Relaxed structures: SrNbO3

A uniaxial stress strained SrNbO3 along [001]. Positive strain is tensile. Indices refer to the conventional cell of the ordered crystal (P4/mbm). The atoms and the rest of the lattice relaxed, so that the only stress is the imposed one.

SrNbO3 (P4/mbm), -0.8% uniaxial strain along [001], relaxed in LDA (VASP):
{"group": "P4/mbm", "cell": {"a": 5.62, "c": 3.978}, "sites": [["Nb", "2b", 0, 0, 0.5], ["O", "2a", 0, 0, 0], ["O", "4h", 0.2173, 0.2827, 0.5], ["Sr", "2d", 0, 0.5, 0]]}

SrNbO3 (P4/mbm), +0.8% uniaxial strain along [001], relaxed in LDA (VASP):
{"group": "P4/mbm", "cell": {"a": 5.59, "c": 4.043}, "sites": [["Nb", "2b", 0, 0, 0.5], ["O", "2a", 0, 0, 0], ["O", "4h", 0.2117, 0.2883, 0.5], ["Sr", "2d", 0, 0.5, 0]]}

SrNbO3 (P4/mbm), +1.6% uniaxial strain along [001], relaxed in LDA (VASP):
{"group": "P4/mbm", "cell": {"a": 5.575, "c": 4.075}, "sites": [["Nb", "2b", 0, 0, 0.5], ["O", "2a", 0, 0, 0], ["O", "4h", 0.2091, 0.2909, 0.5], ["Sr", "2d", 0, 0.5, 0]]}

SrNbO3 (P4/mbm), +1.6% uniaxial strain along [001], other dimensions held, relaxed in LDA (VASP):
{"group": "P4/mbm", "cell": {"a": 5.605, "c": 4.075}, "sites": [["Nb", "2b", 0, 0, 0.5], ["O", "2a", 0, 0, 0], ["O", "4h", 0.2124, 0.2876, 0.5], ["Sr", "2d", 0, 0.5, 0]]}
